Relaxed structures: Mo2SiGe3

In Mo2SiGe3, every Mo atom was replaced by Ti or Ta. Each began in the structure of Mo2SiGe3, and the atoms and the lattice relaxed within its symmetry.

Mo2SiGe3 (Cm), relaxed in BEEF-vdW (VASP):
{"group": "Cm", "cell": {"a": 8.833, "b": 3.308, "c": 6.623, "beta": 111.98}, "sites": [["Ge", "2a", 0.1634, 0.5, 0.333], ["Ge", "2a", 0.3359, 0, 0.1621], ["Ge", "2a", 0.3367, 0, 0.6737], ["Mo", "2a", 0.0019, 0, 0.9973], ["Mo", "2a", 0.0031, 0, 0.5057], ["Si", "2a", 0.1591, 0.5, 0.8281]]}

Ti2SiGe3 (Cm), relaxed in r2SCAN (our DFT code):
{"group": "Cm", "cell": {"a": 9.328, "b": 3.067, "c": 7.003, "beta": 112.02}, "sites": [["Ge", "2a", 0.164, 0.5, 0.3329], ["Ge", "2a", 0.334, 0, 0.161], ["Ge", "2a", 0.3354, 0, 0.6734], ["Si", "2a", 0.1625, 0.5, 0.8303], ["Ti", "2a", 0.001, 0, 0.5043], ["Ti", "2a", 0.0031, 0, 0.9981]]}

Ti2SiGe3 (Cm), relaxed in PBEsol (our DFT code):
{"group": "Cm", "cell": {"a": 9.282, "b": 3.048, "c": 6.96, "beta": 111.99}, "sites": [["Ge", "2a", 0.1638, 0.5, 0.3328], ["Ge", "2a", 0.3345, 0, 0.1614], ["Ge", "2a", 0.3356, 0, 0.6735], ["Si", "2a", 0.162, 0.5, 0.83], ["Ti", "2a", 0.001, 0, 0.5041], ["Ti", "2a", 0.0032, 0, 0.9983]]}

Ta2SiGe3 (Cm), relaxed in PBEsol (our DFT code):
{"group": "Cm", "cell": {"a": 9.009, "b": 3.333, "c": 6.67, "beta": 111.72}, "sites": [["Ge", "2a", 0.1652, 0.5, 0.3329], ["Ge", "2a", 0.3341, 0, 0.1625], ["Ge", "2a", 0.3345, 0, 0.6716], ["Si", "2a", 0.1631, 0.5, 0.8313], ["Ta", "2a", 0.0015, 0, 0.5046], ["Ta", "2a", 0.0016, 0, 0.9971]]}

Ta2SiGe3 (Cm), relaxed in BEEF-vdW (VASP):
{"group": "Cm", "cell": {"a": 9.109, "b": 3.37, "c": 6.748, "beta": 111.72}, "sites": [["Ge", "2a", 0.165, 0.5, 0.3327], ["Ge", "2a", 0.3342, 0, 0.672], ["Ge", "2a", 0.3343, 0, 0.162], ["Si", "2a", 0.1624, 0.5, 0.8311], ["Ta", "2a", 0.002, 0, 0.9964], ["Ta", "2a", 0.0021, 0, 0.5059]]}

Ta2SiGe3 (Cm), held on the lattice of Mo2SiGe3, relaxed in r2SCAN (our DFT code):
{"group": "Cm", "cell": {"a": 8.738, "b": 3.289, "c": 6.585, "beta": 112.11}, "sites": [["Ge", "2a", 0.1661, 0.5, 0.3333], ["Ge", "2a", 0.3332, 0, 0.162], ["Ge", "2a", 0.3339, 0, 0.6714], ["Si", "2a", 0.1646, 0.5, 0.8319], ["Ta", "2a", 0.0011, 0, 0.5041], ["Ta", "2a", 0.0011, 0, 0.9972]]}

Ta2SiGe3 (Cm), held on the lattice of Mo2SiGe3, relaxed in PBEsol (our DFT code):
{"group": "Cm", "cell": {"a": 8.726, "b": 3.271, "c": 6.546, "beta": 112.0}, "sites": [["Ge", "2a", 0.1662, 0.5, 0.3333], ["Ge", "2a", 0.3332, 0, 0.1623], ["Ge", "2a", 0.3336, 0, 0.671], ["Si", "2a", 0.1649, 0.5, 0.8321], ["Ta", "2a", 0.001, 0, 0.5039], ["Ta", "2a", 0.0011, 0, 0.9973]]}
